Ti9Hg3CN2 (P-3m1)

Ti9Hg3CN2 was built from Ti3ZnN (Pm-3m) by replacing 33.3% of the N by C in an ordered pattern, then replacing Zn by Hg.

r2SCAN: meta-GGA DFT (our DFT code), gave the structure
HSE06: hybrid DFT (our DFT code), relaxed for itself
PBEsol: plane-wave DFT (our DFT code), relaxed for itself
MACE-MPA-0: machine-learned potential, relaxed for itself

Computing times, on virtual CPUs of a shared Intel Xeon server
Method | k-points | One run
r2SCAN (our DFT code) | 6×6×5 | 3.2 min on 1 CPU
r2SCAN (VASP) | 6×6×5 | not given
PBEsol (our DFT code) | 6×6×5 | 2 min on 1 CPU
r2SCAN (our DFT code, second run) | 6×6×5 | 91 s on 1 CPU
HISS (our DFT code) | 4×4×3 | 4 min on 2 CPUs
HSE06 (our DFT code) | 6×6×5 | 3.2 min on 8 CPUs
MACE-MPA-0 | n/a | under 1 s on 1 CPU
One run is the wall time to compute the 15-atom cell from scratch, at fixed geometry with those k-points, plus any analysis of its bands, orbitals and charges, which differs between methods.

The formation energy's elemental references include diamond-cubic C. HSE06 tends to make a metal's bands too wide and its moments too large, so a GGA is often nearer to measurement. The density of states is a broadened average over interpolated bands, and can be 20% or more from the value at the Fermi level itself.

Formation energy (eV/atom): r2SCAN gives −0.854, HSE06 gives −0.816, PBEsol gives −0.881, MACE-MPA-0 gives −0.711
Volume per atom (Å³): r2SCAN gives 14.55, HSE06 gives 14.37, PBEsol gives 14.24, MACE-MPA-0 gives 14.58
Bulk modulus (GPa): MACE-MPA-0 gives 122
Density of states within 0.4 eV of E_F (states/eV per atom): r2SCAN gives 0.80, HSE06 gives 0.57, PBEsol gives 0.82

It has no band gap in r2SCAN, and the states at the Fermi level are mainly Ti d. It has none in HSE06 either.

At 0 K, MACE-MPA-0 finds no imaginary vibration in a supercell of 60 atoms.

data_Ti9Hg3CN2
_symmetry_space_group_name_H-M 'P-3m1'
_symmetry_Int_Tables_number 164
_cell_length_a 5.905
_cell_length_b 5.905
_cell_length_c 7.228
_cell_angle_alpha 90
_cell_angle_beta 90
_cell_angle_gamma 120
loop_
_atom_site_label
_atom_site_fract_x
_atom_site_fract_y
_atom_site_fract_z
C1 0 0 0.5
N1 0.3333 0.6667 0.165
Ti1 0.1672 0.3344 0.3328
Ti2 0 0.5 0
Hg1 0.6667 0.3333 0.3333
Hg2 0 0 0